Trigonal ZrWTi2N4 from first principles

This crystal was built from ZrWMo2N4 (P-3m1; itself made from MoN by substitution) by replacing Mo by Ti.

How was it computed?
PBEsol: plane-wave DFT (VASP), gave the structure
PET-OMat-S: machine-learned potential, relaxed for itself

Computing times, on virtual CPUs of a shared server
Method | k-points | One run
PBEsol (VASP) | 15×15×3 | 3.4 min on 2 CPUs
revTPSS (VASP) | 15×15×3 | 10 min on 2 CPUs
PET-OMat-S | n/a | under 1 s on 1 CPU
One run is the wall time to compute the 8-atom cell from scratch, at fixed geometry with those k-points, plus any analysis of its bands, orbitals and charges, which differs between methods.

A machine-learned potential finds that this structure, once disturbed, distorts and gains at least 8 meV per atom. The density of states is a broadened average over interpolated bands, and can be 20% or more from the value at the Fermi level itself.

What does the calculation predict?
Method | Formation energy (eV/atom) | Volume per atom (Å³) | Bulk modulus (GPa) | Density of states at E_F (states/eV per atom)
PBEsol | −1.305 | 10.29 | n/a | 0.54
PET-OMat-S | −1.157 | 10.60 | 264 | n/a

It has no band gap in PBEsol, and the states at the Fermi level are mainly Ti d and W d.

What is known of its stability?
At 0 K, PET-OMat-S finds it unstable, with imaginary vibration in a supercell of 32 atoms (down to 147i cm⁻¹).

Where are the atoms?
The crystal is trigonal (P-3m1). Its primitive cell in JSON:
{"lattice_angstrom": [[2.9299, 0.0, 0.0], [-1.4649, 2.5373, 0.0], [0.0, 0.0, 11.069]], "species": ["N", "N", "N", "N", "Zr", "Ti", "Ti", "W"], "fractional": [[0.6667, 0.3333, 0.139], [0.3333, 0.6667, 0.3739], [0.6667, 0.3333, 0.6261], [0.3333, 0.6667, 0.861], [0.0, 0.0, 0.0], [0.0, 0.0, 0.2523], [0.0, 0.0, 0.7477], [0.0, 0.0, 0.5]]}